Relaxed structures: MgS

One point defect at a time was put into MgS: Mg vacancy; S vacancy; Mg interstitial. The perfect cell has 54 atoms. Its lattice was held, and the atoms relaxed.

A neutral Mg vacancy in MgS (Fm-3m), 54-atom cell, spin-polarized, relaxed in r2SCAN:
{"group": "Fm-3m", "cell": {"a": 15.609}, "sites": [["Mg", "24e", 0, 0, 0.3335], ["Mg", "32f", 0.1664, 0.1664, 0.3336], ["Mg", "48h", 0, 0.164, 0.164], ["S", "4b", 0, 0, 0.5], ["S", "24e", 0, 0, 0.1712], ["S", "32f", 0.1669, 0.1669, 0.1669], ["S", "48i", 0, 0.1672, 0.3328]]}

A neutral Mg vacancy in MgS (Fm-3m), 54-atom cell, spin-polarized, relaxed in PBE (doubtful):
{"group": "Fm-3m", "cell": {"a": 15.689}, "sites": [["Mg", "24e", 0, 0, 0.3334], ["Mg", "32f", 0.1663, 0.1663, 0.3337], ["Mg", "48h", 0, 0.1638, 0.1638], ["S", "4b", 0, 0, 0.5], ["S", "24e", 0, 0, 0.1717], ["S", "32f", 0.1669, 0.1669, 0.1669], ["S", "48i", 0, 0.1674, 0.3326]]}

A neutral S vacancy in MgS (Fm-3m), 54-atom cell, relaxed in r2SCAN:
{"group": "Fm-3m", "cell": {"a": 15.609}, "sites": [["Mg", "4a", 0, 0, 0], ["Mg", "24e", 0, 0, 0.3379], ["Mg", "32f", 0.1667, 0.1667, 0.3333], ["Mg", "48h", 0, 0.1661, 0.1661], ["S", "24e", 0, 0, 0.1673], ["S", "32f", 0.1667, 0.1667, 0.1667], ["S", "48i", 0, 0.1661, 0.3339]]}

A neutral S vacancy in MgS (Fm-3m), 54-atom cell, relaxed in PBE:
{"group": "Fm-3m", "cell": {"a": 15.689}, "sites": [["Mg", "4a", 0, 0, 0], ["Mg", "24e", 0, 0, 0.338], ["Mg", "32f", 0.1667, 0.1667, 0.3333], ["Mg", "48h", 0, 0.1661, 0.1661], ["S", "24e", 0, 0, 0.1673], ["S", "32f", 0.1667, 0.1667, 0.1667], ["S", "48i", 0, 0.166, 0.334]]}

A neutral Mg interstitial in MgS (Fm-3m), 54-atom cell, spin-polarized, relaxed in r2SCAN:
{"group": "F-43m", "cell": {"a": 15.609}, "sites": [["Mg", "4a", 0, 0, 0], ["Mg", "4d", 0.25, 0.25, 0.75], ["Mg", "16e", 0.1507, 0.1507, 0.6507], ["Mg", "16e", 0.168, 0.168, 0.332], ["Mg", "24f", 0, 0, 0.3324], ["Mg", "48h", 0.0007, 0.166, 0.166], ["S", "4b", 0, 0, 0.5], ["S", "16e", 0.1634, 0.1634, 0.8366], ["S", "16e", 0.1666, 0.1666, 0.1666], ["S", "24f", 0, 0, 0.1667], ["S", "48h", 0.0037, 0.1665, 0.3335]]}

A neutral Mg interstitial in MgS (Fm-3m), 54-atom cell, spin-polarized, relaxed in PBE:
{"group": "F-43m", "cell": {"a": 15.689}, "sites": [["Mg", "4a", 0, 0, 0], ["Mg", "4d", 0.25, 0.25, 0.75], ["Mg", "16e", 0.1504, 0.1504, 0.6504], ["Mg", "16e", 0.1681, 0.1681, 0.3319], ["Mg", "24f", 0, 0, 0.3325], ["Mg", "48h", 0.0009, 0.166, 0.166], ["S", "4b", 0, 0, 0.5], ["S", "16e", 0.1635, 0.1635, 0.8365], ["S", "16e", 0.1667, 0.1667, 0.1667], ["S", "24f", 0, 0, 0.1668], ["S", "48h", 0.0039, 0.1666, 0.3334]]}
